Orthorhombic Ba3Fe2O5 from first principles

The starting structure is that of Sr3Fe2O5 (Immm), with Sr replaced by Ba.

Method
VASP relaxed the atoms and the lattice in PBE+U, with PBE PAW potentials (O, Fe_pv, Ba_sv_GW), a 520 eV cutoff, Gaussian smearing of 0.05 eV, U = 5.3 eV on Fe d and 4×4×4 k-points along the computed cell's own vectors. r2SCAN was run once at that geometry, with no U, from the same starting spins. The spins are collinear and spin–orbit coupling is left out, so no moment has an orbital part. An atom's moment is the part within a sphere round it, so the atoms' moments needn't add up to the cell's. In a test, such moments on V to Ni lay typically 0.2 to 0.4 μB from measured ordered moments. In a test, a search of spin orders like the one below ended with antiparallel spins for three in four known antiferromagnets, and with parallel ones for seven in eight ferromagnets.

Computing times, on virtual CPUs of a shared server
Method | k-points | Work | Runs | Total CPU time
PBE+U (VASP) | 4×4×4 | 1 cell of 20 atoms, relaxed | 9 | 5.7 h
r2SCAN (VASP) | 4×4×4 | 1 cell of 20 atoms, fixed geometry | 1 | 77 min
A total includes any relaxation, mostly from another method's geometry, and further runs for band edges, spin states, other properties or references, whose cells and meshes can differ.

The PBE+U formation energy is against the pure elements, each relaxed by the same method but with no U on Fe. It includes the fitted corrections of Wang et al. (2021) that the Materials Project uses: −0.687 eV for each O and −2.256 eV for each Fe. In a test on known compounds, such values lay typically 0.05 eV per atom from measured enthalpies, and over 0.18 in one case of ten. It doesn't show whether the crystal is stable against other compounds.

Results
Net spin moment of the 20-atom cell: PBE+U gives 0.00 μB, r2SCAN gives 0.00 μB
Formation energy: PBE+U gives −2.373 eV/atom
Volume: PBE+U gives 17.21 Å³ per atom

In PBE+U the state given has antiparallel spins that cancel, and a gap at the computed k-points. Its spins started with sizes of 5 μB on Fe. The cell was doubled to hold this order. The crystal was first relaxed from a start with parallel spins, and two other patterns of signs were then tried at that geometry. The lower lay 54 meV per atom of Fe below the first state, so it was relaxed in its turn and is the one given. The first had parallel spins, with a net moment of 16.00 μB for this cell. An order that wasn't tried may lie lower. The relaxation kept the symmetry of the atoms and their starting spins. Any distortions of under 0.02 Å were then averaged out.

Structure
The crystal is orthorhombic (Immm). Its 20-atom cell in POSCAR format:
Ba3Fe2O5
1.0
3.8246 -4.1472 0
3.8246 4.1472 0
1.9123 -2.0736 10.8527
O Fe Ba
10 4 6
Direct
0.8121 0 0.3757
0.1879 0 0.6243
0.1551 0.75 0.1898
0.8449 0.25 0.8102
0 0 0
0.3121 0.5 0.3757
0.6879 0.5 0.6243
0.6551 0.25 0.1898
0.3449 0.75 0.8102
0.5 0.5 0
0.9054 0 0.1891
0.0946 0 0.8109
0.4054 0.5 0.1891
0.5946 0.5 0.8109
0.6862 0 0.6276
0.3138 0 0.3724
0.5 0 0
0.1862 0.5 0.6276
0.8138 0.5 0.3724
0 0.5 0

Spin moments in μB, in the same order of atoms:
PBE+U: 0.05 −0.05 0.00 0.00 0.00 −0.05 0.05 0.00 0.00 0.00 3.69 −3.69 −3.69 3.69 0.00 0.00 0.00 0.00 0.00 0.00
r2SCAN: 0.10 −0.10 0.00 0.00 0.00 −0.10 0.10 0.00 0.00 0.00 3.55 −3.55 −3.55 3.55 0.00 0.00 0.00 0.00 0.00 0.00